Relaxed structures from a DFT study of Ir on Ga's site in Ga2O3 (C2/m)

They can include metastable forms and reference structures, such as a clean host or a free molecule. Learned potentials proposed many of the starting structures, and made any amorphous part.

A periodic cell (Ga31IrO48), relaxed in DD-RSH-CAM:
80
Lattice="7.5168 1.5199 -5.6385 -6.1282 7.5993 -0.0024 4.7396 7.5993 5.6432" pbc="T T T"
O 3.421 6.066 -5.275
Ga 5.324 3.029 -4.601
Ga 5.329 6.048 -4.602
O 7.234 3.036 -4.271
O 1.102 7.594 -4.271
Ga 8.218 4.553 -3.977
Ga 2.084 6.076 -3.979
Ga 2.074 9.114 -3.971
O 5.014 1.513 -3.438
O 5.008 4.542 -3.437
O 5.001 7.539 -3.438
O 2.502 3.046 -2.206
O 2.493 6.078 -2.195
O 8.658 7.589 -2.182
O 2.504 9.112 -2.196
O 2.511 12.154 -2.197
Ga 5.442 4.557 -1.659
Ga -0.69 6.077 -1.666
Ga 5.442 7.597 -1.666
Ga -0.688 9.121 -1.663
Ga 5.441 10.635 -1.669
O 0.277 4.557 -1.367
O 6.416 6.076 -1.358
O 6.415 9.117 -1.368
O 0.289 10.636 -1.366
O 6.411 12.158 -1.364
O 0.27 7.598 -1.341
Ga 2.17 1.534 -1.059
Ga 2.188 4.56 -1.035
Ga 8.325 6.073 -1.033
Ga 2.193 7.596 -1.031
Ga 8.325 9.117 -1.04
Ga 2.201 10.636 -1.038
O 4.089 4.563 -0.373
O -2.059 6.036 -0.383
O 4.091 7.597 -0.373
O 10.215 9.116 -0.364
O -2.059 9.16 -0.383
O 4.092 10.636 -0.374
O 4.088 13.673 -0.366
O -4.128 7.596 0.337
O 2.035 3.048 0.361
O 2.049 6.078 0.371
O 8.175 7.597 0.376
O 2.051 9.123 0.37
O 8.172 10.633 0.375
O 2.049 12.159 0.37
Ga 3.941 6.088 1.034
Ir -2.203 7.594 0.965
Ga 3.94 9.121 1.034
Ga -2.19 10.667 1.033
Ga 3.938 12.158 1.037
Ga 3.935 15.193 1.038
O -0.273 4.553 1.369
O 5.85 6.082 1.369
O -0.229 7.599 1.43
O 5.847 9.118 1.368
O -0.273 10.642 1.36
O 5.843 12.158 1.367
Ga 0.712 6.065 1.676
Ga 6.827 7.601 1.662
Ga 0.714 9.132 1.674
Ga 6.82 10.64 1.658
Ga 0.698 12.161 1.656
O 3.62 4.574 2.197
O 3.617 7.604 2.194
O -2.516 9.174 2.198
O 3.618 10.64 2.195
O 3.619 13.677 2.201
O 1.117 12.154 3.437
O 1.122 15.2 3.442
O 1.139 9.128 3.456
Ga 4.036 7.598 3.975
Ga 4.036 10.641 3.976
Ga -2.088 12.153 3.975
O 5.009 9.119 4.267
O -1.118 13.677 4.267
Ga 0.8 10.639 4.61
Ga 0.783 13.665 4.583
O 2.697 10.635 5.277

A periodic cell (Ga31IrO48, charge +3, net moment 1 μB), relaxed in HSE06:
80
Lattice="7.5168 1.5199 -5.6385 -6.1282 7.5993 -0.0024 4.7396 7.5993 5.6432" pbc="T T T"
O 3.422 6.095 -5.293
Ga 5.289 3.016 -4.575
Ga 5.309 5.997 -4.594
O 7.213 3.037 -4.276
O 1.077 7.596 -4.276
Ga 8.226 4.537 -3.958
Ga 2.066 6.076 -3.999
Ga 2.018 9.113 -3.926
O 5.036 7.61 -3.453
O 4.939 1.511 -3.427
O 4.939 4.54 -3.427
O 2.563 3.049 -2.215
O 2.554 6.089 -2.233
O 8.656 7.606 -2.218
O 2.559 9.118 -2.184
O 2.571 12.14 -2.192
Ga 5.427 4.544 -1.664
Ga -0.681 6.08 -1.705
Ga -0.678 9.111 -1.682
Ga 5.468 7.589 -1.619
Ga 5.43 10.63 -1.603
O 0.305 4.57 -1.373
O 6.421 6.06 -1.392
O 6.426 9.12 -1.391
O 0.283 10.627 -1.362
O 6.399 12.158 -1.387
O 0.28 7.594 -1.341
Ga 2.183 1.56 -1.098
Ga 2.227 4.581 -1.074
Ga 8.32 6.084 -1.066
Ga 2.197 7.583 -1.065
Ga 8.34 9.115 -1.045
Ga 2.188 10.638 -1.029
O 4.088 4.559 -0.363
O 4.094 7.582 -0.381
O 10.209 9.122 -0.359
O 4.077 13.696 -0.386
O -2.025 6.072 -0.331
O -2.026 9.104 -0.324
O 4.095 10.625 -0.311
O 2.039 6.087 0.342
O 8.151 10.642 0.344
O 2.041 3 0.355
O -4.047 7.586 0.45
O 8.146 7.6 0.358
O 2.05 9.126 0.388
O 2.052 12.127 0.38
Ga 3.938 12.251 0.948
Ir -2.197 7.588 0.988
Ga 3.95 9.024 0.963
Ga -2.205 10.706 1.019
Ga 3.902 15.215 1.035
Ga 3.927 6.074 1.056
O -0.292 4.533 1.361
O 5.836 6.087 1.384
O -0.317 7.585 1.355
O 5.817 9.129 1.41
O -0.311 10.638 1.374
O 5.802 12.143 1.387
Ga 0.683 12.164 1.644
Ga 0.74 6.018 1.65
Ga 6.833 7.602 1.687
Ga 0.712 9.151 1.662
Ga 6.835 10.643 1.653
O 3.545 4.562 2.198
O 3.576 7.595 2.193
O -2.487 9.081 2.191
O 3.565 13.682 2.188
O 3.644 10.636 2.286
O 1.174 9.119 3.419
O 1.198 12.117 3.415
O 1.151 15.189 3.484
Ga 4.017 7.587 3.968
Ga -2.1 12.162 3.957
Ga 4.097 10.634 4.171
O 5.035 9.094 4.281
O -1.106 13.674 4.263
Ga 0.777 13.611 4.532
Ga 0.788 10.616 4.588
O 2.677 10.632 5.306

A periodic cell (Ga31IrO48, charge +3, net moment 3 μB), relaxed in DD-RSH-CAM:
80
Lattice="7.5168 1.5199 -5.6385 -6.1282 7.5993 -0.0024 4.7396 7.5993 5.6432" pbc="T T T"
O 3.481 6.142 -5.267
Ga 5.335 5.929 -4.665
Ga 5.296 2.991 -4.609
O 7.208 3.03 -4.287
O 1.087 7.589 -4.282
Ga 8.198 4.536 -3.981
Ga 2.085 6.082 -4
Ga 1.999 9.11 -3.927
O 4.985 4.531 -3.454
O 4.985 1.491 -3.438
O 5.081 7.709 -3.449
O 2.53 3.047 -2.196
O 2.536 6.107 -2.221
O 8.624 7.582 -2.206
O 2.531 9.125 -2.192
O 2.518 12.139 -2.214
Ga 5.429 4.539 -1.682
Ga -0.622 6.084 -1.703
Ga -0.647 9.096 -1.699
Ga 5.477 7.592 -1.522
Ga 5.47 10.629 -1.519
O 6.406 6.06 -1.408
O 6.434 9.111 -1.384
O 0.266 10.624 -1.355
O 6.407 12.162 -1.401
O 0.294 4.556 -1.343
O 0.306 7.597 -1.333
Ga 2.13 1.561 -1.097
Ga 2.211 4.597 -1.083
Ga 8.324 6.056 -1.039
Ga 2.216 7.608 -1.035
Ga 8.346 9.096 -1.036
Ga 2.189 10.643 -1.031
O 4.08 4.559 -0.388
O 10.199 9.109 -0.362
O 4.076 10.63 -0.351
O 4.066 13.663 -0.362
O -2.009 6.178 -0.333
O 4.082 7.602 -0.347
O -2.02 9.002 -0.328
O 8.166 10.647 0.35
O 2.086 2.966 0.398
O 2.05 6.071 0.363
O 8.155 7.587 0.367
O 2.042 9.113 0.37
O 2.026 12.141 0.359
O -4.047 7.59 0.46
Ir -2.193 7.587 1.01
Ga -2.192 10.779 0.99
Ga 3.911 15.175 1.025
Ga 3.931 6.117 1.071
Ga 3.932 9.13 1.079
Ga 3.924 12.161 1.051
O -0.313 4.55 1.354
O 5.838 6.085 1.372
O -0.298 7.584 1.35
O 5.852 9.122 1.375
O -0.332 10.622 1.37
O 5.853 12.163 1.355
Ga 0.679 12.158 1.639
Ga 0.742 6.019 1.661
Ga 6.829 7.601 1.68
Ga 0.731 9.153 1.653
Ga 6.83 10.645 1.657
O 3.591 4.577 2.207
O 3.599 7.613 2.214
O -2.438 8.981 2.193
O 3.608 10.649 2.202
O 3.598 13.674 2.208
O 1.107 9.092 3.421
O 1.12 12.139 3.426
O 1.086 15.194 3.489
Ga 4.023 7.6 3.987
Ga 4.049 10.644 3.963
Ga -2.118 12.159 3.988
O 5.003 9.119 4.295
O -1.135 13.674 4.289
Ga 0.736 13.625 4.531
Ga 0.808 10.603 4.563
O 2.686 10.637 5.238
